Relaxed structures: Cu2InAlO4

In Cu2InAlO4, every In atom was replaced by Sc or Ga. Each began in the structure of Cu2InAlO4, and the atoms and the lattice relaxed within its symmetry.

Cu2InAlO4 (P2/m), relaxed in PBE+U (GPAW):
{"group": "P2/m", "cell": {"a": 5.465, "b": 3.105, "c": 6.075, "beta": 107.92}, "sites": [["Al", "1g", 0.5, 0, 0.5], ["Cu", "1a", 0, 0, 0], ["Cu", "1e", 0.5, 0.5, 0], ["In", "1f", 0, 0.5, 0.5], ["O", "2m", 0.1411, 0, 0.323], ["O", "2n", 0.4182, 0.5, 0.6748]]}

Cu2ScAlO4 (P2/m), relaxed in LDA (CP2K):
{"group": "P2/m", "cell": {"a": 5.222, "b": 2.99, "c": 5.867, "beta": 107.5}, "sites": [["Al", "1g", 0.5, 0, 0.5], ["Cu", "1a", 0, 0, 0], ["Cu", "1e", 0.5, 0.5, 0], ["O", "2m", 0.1339, 0, 0.3249], ["O", "2n", 0.4135, 0.5, 0.6744], ["Sc", "1f", 0, 0.5, 0.5]]}

Cu2GaAlO4 (P2/m), relaxed in PBE+U (GPAW):
{"group": "P2/m", "cell": {"a": 5.147, "b": 2.963, "c": 6.022, "beta": 106.52}, "sites": [["Al", "1g", 0.5, 0, 0.5], ["Cu", "1a", 0, 0, 0], ["Cu", "1e", 0.5, 0.5, 0], ["Ga", "1f", 0, 0.5, 0.5], ["O", "2m", 0.1213, 0, 0.3262], ["O", "2n", 0.4019, 0.5, 0.6725]]}

Cu2GaAlO4 (P2/m), relaxed in LDA (CP2K):
{"group": "P2/m", "cell": {"a": 5.006, "b": 2.881, "c": 5.89, "beta": 106.44}, "sites": [["Al", "1g", 0.5, 0, 0.5], ["Cu", "1a", 0, 0, 0], ["Cu", "1e", 0.5, 0.5, 0], ["Ga", "1f", 0, 0.5, 0.5], ["O", "2m", 0.12, 0, 0.3253], ["O", "2n", 0.4018, 0.5, 0.6732]]}

Cu2GaAlO4 (P2/m), held on the lattice of Cu2InAlO4, relaxed in LDA (CP2K):
{"group": "P2/m", "cell": {"a": 5.368, "b": 3.033, "c": 5.936, "beta": 108.01}, "sites": [["Al", "1g", 0.5, 0, 0.5], ["Cu", "1a", 0, 0, 0], ["Cu", "1e", 0.5, 0.5, 0], ["Ga", "1f", 0, 0.5, 0.5], ["O", "2m", 0.1187, 0, 0.331], ["O", "2n", 0.4026, 0.5, 0.6694]]}
